Relaxed structures: Ba2AuP

In Ba2AuP, every P atom was replaced by As or Sb. Each began in the structure of Ba2AuP, and the atoms and the lattice relaxed within its symmetry.

Ba2AuP (R-3m), relaxed in WC (GPAW):
{"group": "R-3m", "cell": {"a": 4.649, "c": 22.557}, "sites": [["Au", "3a", 0, 0, 0], ["Ba", "6c", 0, 0, 0.2411], ["P", "3b", 0, 0, 0.5]]}

Ba2AuP (R-3m), relaxed in PBEsol+D3 (SIESTA):
{"group": "R-3m", "cell": {"a": 4.599, "c": 22.444}, "sites": [["Au", "3a", 0, 0, 0], ["Ba", "6c", 0, 0, 0.241], ["P", "3b", 0, 0, 0.5]]}

Ba2AuAs (R-3m), relaxed in WC (GPAW):
{"group": "R-3m", "cell": {"a": 4.781, "c": 21.971}, "sites": [["As", "3b", 0, 0, 0.5], ["Au", "3a", 0, 0, 0], ["Ba", "6c", 0, 0, 0.2439]]}

Ba2AuSb (R-3m), relaxed in PBEsol+D3 (SIESTA):
{"group": "R-3m", "cell": {"a": 5.719, "c": 14.005}, "sites": [["Au", "3a", 0, 0, 0], ["Ba", "6c", 0, 0, 0.2499], ["Sb", "3b", 0, 0, 0.5]]}

Ba2AuAs (R-3m), held on the lattice of Ba2AuP, relaxed in PBEsol (Quantum ESPRESSO):
{"group": "R-3m", "cell": {"a": 4.637, "c": 22.52}, "sites": [["As", "3b", 0, 0, 0.5], ["Au", "3a", 0, 0, 0], ["Ba", "6c", 0, 0, 0.2437]]}

Ba2AuAs (R-3m), held on the lattice of Ba2AuP, relaxed in PBEsol+D3 (SIESTA):
{"group": "R-3m", "cell": {"a": 4.595, "c": 22.487}, "sites": [["As", "3b", 0, 0, 0.5], ["Au", "3a", 0, 0, 0], ["Ba", "6c", 0, 0, 0.2435]]}
